Relaxed structures: Na3OBr

In Na3OBr, every Br atom was replaced by Cl or I. Each began in the structure of Na3OBr, and the atoms and the lattice relaxed within its symmetry.

Na3OCl (Pm-3m), relaxed in PBE (ABINIT):
{"group": "Pm-3m", "cell": {"a": 4.537}, "sites": [["Cl", "1a", 0, 0, 0], ["Na", "3c", 0, 0.5, 0.5], ["O", "1b", 0.5, 0.5, 0.5]]}

Na3OI (Pm-3m), relaxed in PBE (ABINIT):
{"group": "Pm-3m", "cell": {"a": 4.738}, "sites": [["I", "1a", 0, 0, 0], ["Na", "3c", 0, 0.5, 0.5], ["O", "1b", 0.5, 0.5, 0.5]]}

Na3OCl (Pm-3m), held on the lattice of Na3OBr, relaxed in PBE (ABINIT):
{"group": "Pm-3m", "cell": {"a": 4.608}, "sites": [["Cl", "1a", 0, 0, 0], ["Na", "3c", 0, 0.5, 0.5], ["O", "1b", 0.5, 0.5, 0.5]]}
